Crystal record: Ga4Si2SeS (I-4)

Ga4Si2SeS was built from Ga2SiS (I-42d) by replacing 50% of the S by Se in an ordered pattern.

Method
The geometry is from HSE06 (VASP, 450 eV cutoff) under symmetry constraints. Values from r2SCAN (VASP) and the machine-learned potential PET-OMat-S follow a separate relaxation.

Computing times, on virtual CPUs of a shared Intel Xeon server
Method | k-points | One run
HSE06 (VASP) | 2×2×2 | not given
r2SCAN (VASP) | 6×6×6 | not given
GLLB-SC (GPAW) | 6×6×6 | 2.4 min on 2 CPUs
DD-RSH-CAM (VASP) | 4×4×4 | not given
PET-OMat-S | n/a | under 1 s on 1 CPU
One run is the wall time to compute the 8-atom cell from scratch, at fixed geometry with those k-points, plus any analysis of its bands, orbitals and charges, which differs between methods. One run of DD-RSH-CAM (VASP) leaves out the run for its permittivity. Semilocal runs correct the energies, forces and stresses of HSE06 (VASP) for a coarse k-mesh, and a single run's time leaves them out.

The formation energy's elemental references include the S8 molecule. The HSE06 k-mesh is coarse, which can put its gap about 0.1 eV off.

Structure
{"space_group": "I-4 (No. 82)", "abc_angstrom": [5.618, 5.618, 11.384], "angles": [90, 90, 90], "sites": [["Si", "2c", 0, 0.5, 0.25], ["Si", "2a", 0, 0, 0], ["Se", "2d", 0.5, 0, 0.25], ["S", "2b", 0, 0, 0.5], ["Ga", "8g", 0.2424, 0.2683, 0.3777]]}

Ga has 1 S at 2.46, 1 Se at 2.55 and 2 Si at 2.38 to 2.39 Å.

Stability
At 0 K, PBEsol in the program GPAW finds no imaginary vibration at the zone centre. Its HSE06 energy of mixing from Ga2SiS and Ga2SiSe in the I-42d structure is +3 meV/atom.

Properties
Property | HSE06 | r2SCAN | PET-OMat-S
Band gap (eV) | 1.92 | 1.49 | n/a
Formation energy (eV/atom) | −0.310 | −0.320 | −0.255
Volume per atom (Å³) | 22.46 | 22.28 | 23.13
Bulk modulus (GPa) | 67 | 66 | 57
Shear modulus (GPa) | 39 | 39 | 36

In HSE06 the conduction edge is mainly Ga s and Ga p. vdW-DF2 typically makes a semiconductor's gap 1.0 eV too narrow. VdW-DF2 in the program VASP disagrees on the band gap, giving 0.31 eV.